Relaxed structures: Co4Al2Si3Ge

Hydrostatic pressure was applied to Co4Al2Si3Ge. The atoms and the lattice relaxed at each pressure.

Co4Al2Si3Ge (Cm), relaxed in optPBE-vdW (VASP):
{"group": "Cm", "cell": {"a": 11.619, "b": 3.973, "c": 6.891, "beta": 126.29}, "sites": [["Al", "2a", 0.4965, 0, 0.4974], ["Al", "2a", 0.498, 0.5, 0.9972], ["Co", "2a", 0.0802, 0, 0.4175], ["Co", "2a", 0.0826, 0.5, 0.9116], ["Co", "2a", 0.4162, 0, 0.0825], ["Co", "2a", 0.4222, 0.5, 0.5904], ["Ge", "2a", 0.1747, 0.5, 0.341], ["Si", "2a", 0.173, 0, 0.839], ["Si", "2a", 0.3277, 0.5, 0.1555], ["Si", "2a", 0.3289, 0, 0.6678]]}

Co4Al2Si3Ge (Cm), at 5 GPa, relaxed in r2SCAN (VASP):
{"group": "Cm", "cell": {"a": 11.379, "b": 3.881, "c": 6.729, "beta": 126.18}, "sites": [["Al", "2a", 0.4969, 0, 0.4978], ["Al", "2a", 0.4981, 0.5, 0.9972], ["Co", "2a", 0.0798, 0, 0.4166], ["Co", "2a", 0.0818, 0.5, 0.9115], ["Co", "2a", 0.417, 0, 0.0835], ["Co", "2a", 0.4224, 0.5, 0.59], ["Ge", "2a", 0.1753, 0.5, 0.3417], ["Si", "2a", 0.1738, 0, 0.8399], ["Si", "2a", 0.3269, 0.5, 0.1555], ["Si", "2a", 0.3281, 0, 0.6663]]}

Co4Al2Si3Ge (Cm), at 5 GPa, relaxed in PBEsol (VASP):
{"group": "Cm", "cell": {"a": 11.378, "b": 3.883, "c": 6.732, "beta": 126.21}, "sites": [["Al", "2a", 0.4968, 0, 0.4975], ["Al", "2a", 0.4983, 0.5, 0.9976], ["Co", "2a", 0.0797, 0, 0.4164], ["Co", "2a", 0.0815, 0.5, 0.9113], ["Co", "2a", 0.4172, 0, 0.0837], ["Co", "2a", 0.4225, 0.5, 0.5902], ["Ge", "2a", 0.1754, 0.5, 0.3418], ["Si", "2a", 0.1738, 0, 0.8399], ["Si", "2a", 0.3269, 0.5, 0.1554], ["Si", "2a", 0.328, 0, 0.6662]]}

Co4Al2Si3Ge (Cm), at 5 GPa, relaxed in optPBE-vdW (VASP):
{"group": "Cm", "cell": {"a": 11.521, "b": 3.929, "c": 6.813, "beta": 126.17}, "sites": [["Al", "2a", 0.4965, 0, 0.4974], ["Al", "2a", 0.498, 0.5, 0.9973], ["Co", "2a", 0.0804, 0, 0.4176], ["Co", "2a", 0.0826, 0.5, 0.9118], ["Co", "2a", 0.4162, 0, 0.0826], ["Co", "2a", 0.422, 0.5, 0.5899], ["Ge", "2a", 0.175, 0.5, 0.3413], ["Si", "2a", 0.1734, 0, 0.8395], ["Si", "2a", 0.3274, 0.5, 0.1556], ["Si", "2a", 0.3285, 0, 0.667]]}

Co4Al2Si3Ge (Cm), at 10 GPa, relaxed in r2SCAN (VASP):
{"group": "Cm", "cell": {"a": 11.304, "b": 3.849, "c": 6.671, "beta": 126.11}, "sites": [["Al", "2a", 0.4969, 0, 0.4977], ["Al", "2a", 0.4981, 0.5, 0.9974], ["Co", "2a", 0.0799, 0, 0.4165], ["Co", "2a", 0.0817, 0.5, 0.9115], ["Co", "2a", 0.4171, 0, 0.0836], ["Co", "2a", 0.4223, 0.5, 0.5898], ["Ge", "2a", 0.1755, 0.5, 0.3419], ["Si", "2a", 0.174, 0, 0.8403], ["Si", "2a", 0.3266, 0.5, 0.1554], ["Si", "2a", 0.3278, 0, 0.6658]]}

Co4Al2Si3Ge (Cm), at 10 GPa, relaxed in PBEsol (VASP):
{"group": "Cm", "cell": {"a": 11.301, "b": 3.85, "c": 6.673, "beta": 126.13}, "sites": [["Al", "2a", 0.4968, 0, 0.4975], ["Al", "2a", 0.4984, 0.5, 0.9977], ["Co", "2a", 0.0797, 0, 0.4164], ["Co", "2a", 0.0815, 0.5, 0.9113], ["Co", "2a", 0.4173, 0, 0.0838], ["Co", "2a", 0.4225, 0.5, 0.59], ["Ge", "2a", 0.1756, 0.5, 0.342], ["Si", "2a", 0.174, 0, 0.8403], ["Si", "2a", 0.3266, 0.5, 0.1554], ["Si", "2a", 0.3277, 0, 0.6657]]}

Co4Al2Si3Ge (Cm), at 10 GPa, relaxed in optPBE-vdW (VASP):
{"group": "Cm", "cell": {"a": 11.434, "b": 3.891, "c": 6.747, "beta": 126.09}, "sites": [["Al", "2a", 0.4965, 0, 0.4973], ["Al", "2a", 0.4982, 0.5, 0.9975], ["Co", "2a", 0.0804, 0, 0.4174], ["Co", "2a", 0.0824, 0.5, 0.9118], ["Co", "2a", 0.4164, 0, 0.0829], ["Co", "2a", 0.422, 0.5, 0.5897], ["Ge", "2a", 0.1753, 0.5, 0.3415], ["Si", "2a", 0.1737, 0, 0.8399], ["Si", "2a", 0.327, 0.5, 0.1555], ["Si", "2a", 0.3282, 0, 0.6665]]}

Co4Al2Si3Ge (Cm), at 15 GPa, relaxed in r2SCAN (VASP):
{"group": "Cm", "cell": {"a": 11.236, "b": 3.819, "c": 6.62, "beta": 126.04}, "sites": [["Al", "2a", 0.4969, 0, 0.4977], ["Al", "2a", 0.4982, 0.5, 0.9974], ["Co", "2a", 0.0799, 0, 0.4165], ["Co", "2a", 0.0816, 0.5, 0.9115], ["Co", "2a", 0.4171, 0, 0.0837], ["Co", "2a", 0.4223, 0.5, 0.5897], ["Ge", "2a", 0.1757, 0.5, 0.3421], ["Si", "2a", 0.1743, 0, 0.8406], ["Si", "2a", 0.3264, 0.5, 0.1553], ["Si", "2a", 0.3276, 0, 0.6654]]}

Co4Al2Si3Ge (Cm), at 15 GPa, relaxed in PBEsol (VASP):
{"group": "Cm", "cell": {"a": 11.232, "b": 3.819, "c": 6.621, "beta": 126.05}, "sites": [["Al", "2a", 0.4968, 0, 0.4975], ["Al", "2a", 0.4984, 0.5, 0.9978], ["Co", "2a", 0.0798, 0, 0.4163], ["Co", "2a", 0.0814, 0.5, 0.9113], ["Co", "2a", 0.4173, 0, 0.0839], ["Co", "2a", 0.4224, 0.5, 0.5899], ["Ge", "2a", 0.1758, 0.5, 0.3421], ["Si", "2a", 0.1743, 0, 0.8405], ["Si", "2a", 0.3263, 0.5, 0.1553], ["Si", "2a", 0.3274, 0, 0.6653]]}

Co4Al2Si3Ge (Cm), at 15 GPa, relaxed in optPBE-vdW (VASP):
{"group": "Cm", "cell": {"a": 11.356, "b": 3.858, "c": 6.688, "beta": 126.01}, "sites": [["Al", "2a", 0.4965, 0, 0.4972], ["Al", "2a", 0.4982, 0.5, 0.9976], ["Co", "2a", 0.0804, 0, 0.4174], ["Co", "2a", 0.0823, 0.5, 0.9118], ["Co", "2a", 0.4165, 0, 0.083], ["Co", "2a", 0.4219, 0.5, 0.5896], ["Ge", "2a", 0.1755, 0.5, 0.3417], ["Si", "2a", 0.174, 0, 0.8403], ["Si", "2a", 0.3267, 0.5, 0.1554], ["Si", "2a", 0.3279, 0, 0.666]]}
